Computed properties of RbSbCl3F (P1)

RbSbCl3F was built from RbAsF4 (P1) by replacing 75% of the F by Cl in an ordered pattern, then replacing As by Sb.

The geometry is from PBEsol (our DFT code, 420 eV cutoff). Values from the hybrid HSE06 (our DFT code) and r2SCAN (our DFT code) follow a separate relaxation.

Computing times, on virtual CPUs of a shared AMD EPYC server
Method | k-points | One run
PBEsol (our DFT code) | 6×5×3 | 43 s on 1 CPU
r2SCAN (our DFT code) | 6×5×3 | 34 s on 1 CPU
SCAN0 (VASP) | 3×3×2 | not given
HSE06 (our DFT code) | 4×3×2 | 50 s on 1 CPU
One run is the wall time to compute the 6-atom cell from scratch, at fixed geometry with those k-points, plus any analysis of its bands, orbitals and charges, which differs between methods. Semilocal runs correct the energies, forces and stresses of HSE06 (our DFT code) for a coarse k-mesh, and a single run's time leaves them out.

Spin-orbit coupling is left out of the properties listed below, though the crystal holds Sb. The HSE06 k-mesh is coarse, which can put its gap about 0.05 eV off.

The crystal is triclinic (P1). Its primitive cell in POSCAR format:
RbSbCl3F
1.0
-4.6898 0.1305 -0.0976
2.183 -4.9942 0.1701
2.184 1.1645 7.9216
Cl F Sb Rb
3 1 1 1
Direct
0.237 0.6149 0.8512
0.8093 0.4307 0.1955
0.692 0.0514 0.5422
0.3645 0.4541 0.5207
0.9915 0.5305 0.5231
0.0201 0.0274 0.0152

Rb has 7 Cl at 3.26 to 3.82 Å; Sb has 3 Cl at 2.41 to 2.60 and 1 F at 1.97 Å.

Property | PBEsol | HSE06 | r2SCAN
Band gap (eV) | 3.27 | 4.60 | 3.84
Formation energy (eV/atom) | −1.606 | −1.654 | −1.768
Volume per atom (Å³) | 30.49 | 33.18 | 31.52
Mean static permittivity | 8.6 | n/a | 7.8
Bulk modulus (GPa) | 11 | 8 | n/a
Harmonic-mean electron mass (m_e) | n/a | 1.256 | 1.284

In PBEsol the gap is nearly direct; the valence edge is mainly Cl p; the conduction edge is mainly Sb p. Local-orbital AM05 in the program SIESTA disagrees on the harmonic-mean electron mass, giving 0.682 m_e. SOGGA11 in the program VASP has no result, as it relaxes the parent to another structure. Local-orbital optB88-vdW in the program CP2K has no result, as its relaxation didn't settle in 14 steps.

At 0 K, PBEsol finds no imaginary vibration at the zone centre, though r2SCAN finds almost no stiffness against one strain.